Relaxed structures: RuSi

In RuSi, one Ru atom in 16 was replaced by S, Ca or Br. All runs used one cell of 32 atoms, in which the atoms and the lattice relaxed.

S substituting for Ru in RuSi (P213), 1 in 16, relaxed in r2SCAN:
{"group": "R3", "cell": {"a": 13.241, "c": 8.283}, "sites": [["Ru", "9b", 0.0429, 0.7012, 0.7061], ["Ru", "9b", 0.0498, 0.2084, 0.6972], ["Ru", "9b", 0.1279, 0.0044, 0.3718], ["Ru", "9b", 0.1642, 0.338, 0.2108], ["Ru", "9b", 0.1754, 0.472, 0.6941], ["S", "3a", 0, 0, 0.9631], ["Si", "3a", 0, 0, 0.599], ["Si", "9b", 0.0204, 0.3867, 0.1323], ["Si", "9b", 0.0213, 0.8722, 0.1637], ["Si", "9b", 0.0303, 0.8083, 0.4741], ["Si", "9b", 0.1665, 0.3345, 0.9154], ["Si", "9b", 0.1925, 0.1399, 0.7805]]}

S substituting for Ru in RuSi (P213), 1 in 16, relaxed in PBEsol:
{"group": "R3", "cell": {"a": 13.201, "c": 8.243}, "sites": [["Ru", "9b", 0.0442, 0.7011, 0.7042], ["Ru", "9b", 0.0494, 0.2072, 0.6971], ["Ru", "9b", 0.1284, 0.0055, 0.3716], ["Ru", "9b", 0.1642, 0.3376, 0.2126], ["Ru", "9b", 0.1731, 0.471, 0.6945], ["S", "3a", 0, 0, 0.9576], ["Si", "3a", 0, 0, 0.6002], ["Si", "9b", 0.0199, 0.3861, 0.1329], ["Si", "9b", 0.0211, 0.8733, 0.1617], ["Si", "9b", 0.0305, 0.8085, 0.4729], ["Si", "9b", 0.1661, 0.3342, 0.916], ["Si", "9b", 0.1922, 0.7185, 0.4504]]}

Ca substituting for Ru in RuSi (P213), 1 in 16, relaxed in r2SCAN:
{"group": "R3", "cell": {"a": 13.349, "c": 8.288}, "sites": [["Ca", "3a", 0, 0, 0.9059], ["Ru", "9b", 0.0415, 0.703, 0.7036], ["Ru", "9b", 0.0459, 0.2028, 0.6996], ["Ru", "9b", 0.1273, 0.0019, 0.3723], ["Ru", "9b", 0.1651, 0.3354, 0.2112], ["Ru", "9b", 0.1652, 0.4576, 0.7101], ["Si", "3a", 0, 0, 0.5833], ["Si", "9b", 0.0063, 0.5019, 0.5839], ["Si", "9b", 0.0202, 0.3856, 0.1386], ["Si", "9b", 0.0237, 0.8781, 0.1541], ["Si", "9b", 0.0275, 0.8093, 0.4731], ["Si", "9b", 0.1873, 0.7306, 0.4572]]}

Ca substituting for Ru in RuSi (P213), 1 in 16, relaxed in PBEsol:
{"group": "R3", "cell": {"a": 13.302, "c": 8.25}, "sites": [["Ca", "3a", 0, 0, 0.9068], ["Ru", "9b", 0.0425, 0.7022, 0.702], ["Ru", "9b", 0.0467, 0.2022, 0.6998], ["Ru", "9b", 0.1278, 0.0029, 0.372], ["Ru", "9b", 0.1642, 0.4574, 0.7093], ["Ru", "9b", 0.1646, 0.3354, 0.2129], ["Si", "3a", 0, 0, 0.5849], ["Si", "9b", 0.0059, 0.5021, 0.5847], ["Si", "9b", 0.0194, 0.3854, 0.1387], ["Si", "9b", 0.0232, 0.8779, 0.1534], ["Si", "9b", 0.0274, 0.8092, 0.4722], ["Si", "9b", 0.1867, 0.7283, 0.4576]]}

Ca substituting for Ru in RuSi (P213), 1 in 16, relaxed in HISS:
{"group": "R3", "cell": {"a": 13.222, "c": 8.214}, "sites": [["Ca", "3a", 0, 0, 0.9051], ["Ru", "9b", 0.0414, 0.7035, 0.7037], ["Ru", "9b", 0.045, 0.2033, 0.6994], ["Ru", "9b", 0.1271, 0.0021, 0.3736], ["Ru", "9b", 0.1657, 0.3348, 0.2108], ["Ru", "9b", 0.1659, 0.4577, 0.7112], ["Si", "3a", 0, 0, 0.5847], ["Si", "9b", 0.0065, 0.5016, 0.585], ["Si", "9b", 0.0208, 0.3849, 0.1377], ["Si", "9b", 0.0242, 0.8802, 0.1531], ["Si", "9b", 0.0278, 0.8096, 0.4722], ["Si", "9b", 0.187, 0.7293, 0.4566]]}

Br substituting for Ru in RuSi (P213), 1 in 16, relaxed in r2SCAN:
{"group": "R3", "cell": {"a": 13.313, "c": 8.279}, "sites": [["Br", "3a", 0, 0, 0.9591], ["Ru", "9b", 0.0414, 0.6997, 0.7044], ["Ru", "9b", 0.0491, 0.2046, 0.6945], ["Ru", "9b", 0.1273, 0.0034, 0.3691], ["Ru", "9b", 0.1637, 0.3387, 0.21], ["Ru", "9b", 0.1673, 0.4635, 0.6978], ["Si", "3a", 0, 0, 0.5951], ["Si", "9b", 0.0022, 0.499, 0.5804], ["Si", "9b", 0.0183, 0.8649, 0.1689], ["Si", "9b", 0.0194, 0.3863, 0.132], ["Si", "9b", 0.0291, 0.8093, 0.4767], ["Si", "9b", 0.1914, 0.7234, 0.4482]]}

Br substituting for Ru in RuSi (P213), 1 in 16, relaxed in PBEsol:
{"group": "R3", "cell": {"a": 13.269, "c": 8.244}, "sites": [["Br", "3a", 0, 0, 0.9525], ["Ru", "9b", 0.0429, 0.6997, 0.7034], ["Ru", "9b", 0.0491, 0.204, 0.6947], ["Ru", "9b", 0.128, 0.0047, 0.3691], ["Ru", "9b", 0.1638, 0.3384, 0.2123], ["Ru", "9b", 0.1661, 0.4637, 0.6979], ["Si", "3a", 0, 0, 0.5954], ["Si", "9b", 0.0018, 0.4987, 0.5815], ["Si", "9b", 0.019, 0.3858, 0.1327], ["Si", "9b", 0.0191, 0.8674, 0.1659], ["Si", "9b", 0.0294, 0.8093, 0.4754], ["Si", "9b", 0.1899, 0.7228, 0.451]]}
